Magnetic moments of Mo2Ni3Sn (P63/mmc)

The starting structure is that of Nb2Co3Ge (P63/mmc), with Co replaced by Ni, Nb replaced by Mo, and Ge replaced by Sn.

VASP relaxed the atoms and the lattice in PBE, with PBE PAW potentials (Ni_pv, Mo_pv, Sn_d), a 520 eV cutoff, Gaussian smearing of 0.1 eV and 6×6×4 k-points along the computed cell's own vectors. The spins are collinear and spin–orbit coupling is left out, so no moment has an orbital part. An atom's moment is the part within a sphere round it, so the atoms' moments needn't add up to the cell's. In a test, a search of spin orders like the one below ended with antiparallel spins for three in four known antiferromagnets, and with parallel ones for seven in eight ferromagnets.

Computing times, on virtual CPUs of a shared server
Method | k-points | Work | Runs | Total CPU time
PBE (VASP) | 6×6×4 | 1 cell of 12 atoms, relaxed | 6 | 5.3 h
A total includes any relaxation, mostly from another method's geometry, and further runs for band edges, spin states, other properties or references, whose cells and meshes can differ.

The PBE formation energy is against the pure elements, each relaxed by the same method, and has no fitted corrections. In a test on known compounds, such values lay typically 0.05 eV per atom from measured enthalpies, and over 0.18 in one case of ten.

The crystal is hexagonal (P63/mmc). Its 12-atom cell in extended XYZ format, in Å:
12
Lattice="4.9105 0 0 -2.4553 4.2526 0 0 0 7.9188" pbc="T T T"
Ni 0 1.504 5.939
Ni 1.153 3.501 5.939
Ni -1.153 3.501 5.939
Ni 2.455 2.749 1.98
Ni 1.303 0.752 1.98
Ni 3.608 0.752 1.98
Mo 2.455 1.418 7.338
Mo 0 2.835 0.581
Mo 0 2.835 3.379
Mo 2.455 1.418 4.54
Sn 0 0 0
Sn 0 0 3.959

Spin moments in μB, in the same order of atoms:
PBE: 0.15 0.15 0.15 0.15 0.15 0.15 0.06 0.06 0.06 0.06 0.00 0.00

Net spin moment of the 12-atom cell: PBE gives 1.09 μB
Formation energy: PBE gives 0.037 eV/atom
Volume: PBE gives 13.78 Å³ per atom

In PBE the state given has parallel spins, and no gap or one of under 0.1 eV. Its spins started with sizes of 1.5 μB on Ni. The crystal was first relaxed from a start with parallel spins, and two other patterns of signs were then tried at that geometry. The first state is the one given. The nearest other had no atom with a moment of 0.1 μB or more, with a net moment of 0.00 μB for this cell, and lay within 1 meV per atom of Ni of it, above or below. So small a difference leaves the true order open. The relaxation kept the symmetry of the atoms and their starting spins. Any distortions of under 0.02 Å were then averaged out.

As the formation energy is positive, the crystal is unstable against its elements in this method.